Computed properties of PSeCl (P21/m)

PSeCl was derived from AsSeCl (P21/m) by replacing As by P.

Method
We optimised the atoms and lattice with plane-wave rev-vdW-DF2 in VASP, keeping the symmetry. We then ran the hybrid HSE06+D3(BJ) (VASP) on the result. For comparison we relaxed it with r2SCAN+D3(BJ) (VASP).

Computing times, on virtual CPUs of a shared Intel Xeon server
Method | k-points | One run
rev-vdW-DF2 (VASP) | 4×7×4 | 56 s on 1 CPU
r2SCAN+D3(BJ) (VASP) | 4×7×4 | 74 s on 1 CPU
HSEsol (VASP) | 2×4×2 | 93 s on 1 CPU
HSE06+D3(BJ) (VASP) | 2×4×2 | 1.7 min on 1 CPU
RPA@r2SCAN (VASP) | n/a | 64 min on 16 CPUs
One run is the wall time to compute the 6-atom cell from scratch, at fixed geometry with those k-points, plus any analysis of its bands, orbitals and charges, which differs between methods. The RPA's time for a cell covers about twenty starts of its program, on the primitive cell and several k-meshes, which count as one run.

A machine-learned potential finds that this structure, once disturbed, distorts and gains at least 51 meV per atom. The formation energy's elemental references include orthorhombic P. Optical values are for the mean permittivity over polarisations, from direct transitions, broadened by 0.1 eV or more, and lack excitons, local fields and phonons. They have a k-mesh of their own (8×16×8), which can leave them a few per cent off. For HSE06+D3(BJ) they come from its own bands, often on a coarser mesh. The onset of absorption is not the band gap. In tests on known crystals, it was typically 23% too low in PBEsol and 8% too low in r2SCAN, but 9% too high with the hybrid HSE06.

Structure
The crystal is monoclinic (P21/m). Its primitive cell in POSCAR format:
PSeCl
1.0
6.1288 0 0.407
0 3.607 0
-0.4425 0 6.1477
Cl P Se
2 2 2
Direct
0.6132 0.75 0.7834
0.3868 0.25 0.2166
0.2343 0.75 0.4861
0.7657 0.25 0.5139
0.9123 0.75 0.2707
0.0877 0.25 0.7293

Stability
At 0 K, rev-vdW-DF2 finds it unstable, with imaginary vibration at the zone centre (down to 66i cm⁻¹), though LDA in the program GPAW finds no imaginary vibration at the zone centre. The RPA's numerical error is about 5 meV per atom in a crystal with a clear gap and 15 in one without, or at times three times that, so it doesn't resolve smaller differences. In RPA@r2SCAN (VASP), at the rev-vdW-DF2 geometry and so with some strain energy, this crystal's formation energy from the elements is −0.171 eV/atom.

Properties
Property | rev-vdW-DF2 | HSE06+D3(BJ) | r2SCAN+D3(BJ)
Band gap (eV) | 0.46 | 1.01 | 0.65
Formation energy (eV/atom) | −0.277 | n/a | −0.237
Volume per atom (Å³) | 22.76 | n/a | 22.80
Onset of strong absorption (10 per μm), in eV | 1.84 | 2.55 | 2.18

In rev-vdW-DF2 the gap is indirect; the valence edge is mainly Se p and Cl p; the conduction edge is mainly P p and Cl p. VdW-DF2 in the program VASP disagrees on the volume per atom, giving 25.71 Å³. LDA in the program GPAW disagrees on the volume per atom, giving 21.05 Å³. The machine-learned potential MACE-MPA-0+D3(BJ) has no result, as it relaxes the crystal to another structure.